Relaxed structures: Ca4Ag3Ge

A uniaxial stress strained Ca4Ag3Ge along [11-20]. Positive strain is tensile. Indices refer to the conventional cell of the ordered crystal (R-3m). The atoms and the rest of the lattice relaxed, so that the only stress is the imposed one.

Ca4Ag3Ge (R-3m), relaxed in PBEsol (VASP):
{"group": "R-3m", "cell": {"a": 5.102, "c": 25.267}, "sites": [["Ag", "3a", 0, 0, 0], ["Ag", "6c", 0, 0, 0.2532], ["Ca", "6c", 0, 0, 0.127], ["Ca", "6c", 0, 0, 0.3773], ["Ge", "3b", 0, 0, 0.5]]}

Ca4Ag3Ge (R-3m), -1.6% uniaxial strain along [11-20], relaxed in r2SCAN (VASP):
{"group": "C2/m", "cell": {"a": 8.982, "b": 5.075, "c": 9.103, "beta": 109.56}, "sites": [["Ag", "2a", 0, 0, 0], ["Ag", "4i", 0.244, 0.5, 0.2349], ["Ca", "4i", 0.1223, 0.5, 0.8664], ["Ca", "4i", 0.1273, 0, 0.3829], ["Ge", "2d", 0, 0.5, 0.5]]}

Ca4Ag3Ge (R-3m), -1.6% uniaxial strain along [11-20], relaxed in PBEsol (VASP):
{"group": "C2/m", "cell": {"a": 8.886, "b": 5.02, "c": 8.973, "beta": 109.71}, "sites": [["Ag", "2a", 0, 0, 0], ["Ag", "4i", 0.2464, 0.5, 0.2406], ["Ca", "4i", 0.1228, 0.5, 0.8683], ["Ca", "4i", 0.1268, 0, 0.3809], ["Ge", "2d", 0, 0.5, 0.5]]}

Ca4Ag3Ge (R-3m), -0.8% uniaxial strain along [11-20], relaxed in r2SCAN (VASP):
{"group": "C2/m", "cell": {"a": 8.957, "b": 5.116, "c": 9.077, "beta": 109.38}, "sites": [["Ag", "2a", 0, 0, 0], ["Ag", "4i", 0.2444, 0.5, 0.2348], ["Ca", "4i", 0.1222, 0.5, 0.8663], ["Ca", "4i", 0.1275, 0, 0.383], ["Ge", "2d", 0, 0.5, 0.5]]}

Ca4Ag3Ge (R-3m), -0.8% uniaxial strain along [11-20], relaxed in PBEsol (VASP):
{"group": "C2/m", "cell": {"a": 8.86, "b": 5.061, "c": 8.947, "beta": 109.48}, "sites": [["Ag", "2a", 0, 0, 0], ["Ag", "4i", 0.2466, 0.5, 0.2405], ["Ca", "4i", 0.1228, 0.5, 0.8682], ["Ca", "4i", 0.1269, 0, 0.3809], ["Ge", "2d", 0, 0.5, 0.5]]}

Ca4Ag3Ge (R-3m), +0.8% uniaxial strain along [11-20], relaxed in r2SCAN (VASP):
{"group": "C2/m", "cell": {"a": 8.912, "b": 5.199, "c": 9.029, "beta": 109.06}, "sites": [["Ag", "2a", 0, 0, 0], ["Ag", "4i", 0.2454, 0.5, 0.2346], ["Ca", "4i", 0.1219, 0.5, 0.8661], ["Ca", "4i", 0.1279, 0, 0.3831], ["Ge", "2d", 0, 0.5, 0.5]]}

Ca4Ag3Ge (R-3m), +0.8% uniaxial strain along [11-20], relaxed in PBEsol (VASP):
{"group": "C2/m", "cell": {"a": 8.814, "b": 5.143, "c": 8.9, "beta": 109.09}, "sites": [["Ag", "2a", 0, 0, 0], ["Ag", "4i", 0.247, 0.5, 0.2402], ["Ca", "4i", 0.1226, 0.5, 0.868], ["Ca", "4i", 0.1271, 0, 0.381], ["Ge", "2d", 0, 0.5, 0.5]]}

Ca4Ag3Ge (R-3m), +1.6% uniaxial strain along [11-20], relaxed in r2SCAN (VASP):
{"group": "C2/m", "cell": {"a": 8.892, "b": 5.24, "c": 9.009, "beta": 108.93}, "sites": [["Ag", "2a", 0, 0, 0], ["Ag", "4i", 0.2459, 0.5, 0.2345], ["Ca", "4i", 0.1218, 0.5, 0.866], ["Ca", "4i", 0.1281, 0, 0.3831], ["Ge", "2d", 0, 0.5, 0.5]]}

Ca4Ag3Ge (R-3m), +1.6% uniaxial strain along [11-20], relaxed in PBEsol (VASP):
{"group": "C2/m", "cell": {"a": 8.794, "b": 5.184, "c": 8.879, "beta": 108.94}, "sites": [["Ag", "2a", 0, 0, 0], ["Ag", "4i", 0.2473, 0.5, 0.2401], ["Ca", "4i", 0.1226, 0.5, 0.868], ["Ca", "4i", 0.1272, 0, 0.381], ["Ge", "2d", 0, 0.5, 0.5]]}

Ca4Ag3Ge (R-3m), +1.6% uniaxial strain along [11-20], other dimensions held, relaxed in r2SCAN (VASP):
{"group": "C2/m", "cell": {"a": 8.934, "b": 5.24, "c": 9.053, "beta": 109.2}, "sites": [["Ag", "2a", 0, 0, 0], ["Ag", "4i", 0.2456, 0.5, 0.2339], ["Ca", "4i", 0.1218, 0.5, 0.8658], ["Ca", "4i", 0.128, 0, 0.3833], ["Ge", "2d", 0, 0.5, 0.5]]}

Ca4Ag3Ge (R-3m), +1.6% uniaxial strain along [11-20], other dimensions held, relaxed in PBEsol (VASP):
{"group": "C2/m", "cell": {"a": 8.837, "b": 5.184, "c": 8.923, "beta": 109.28}, "sites": [["Ag", "2a", 0, 0, 0], ["Ag", "4i", 0.2472, 0.5, 0.2397], ["Ca", "4i", 0.1226, 0.5, 0.8678], ["Ca", "4i", 0.1272, 0, 0.3811], ["Ge", "2d", 0, 0.5, 0.5]]}
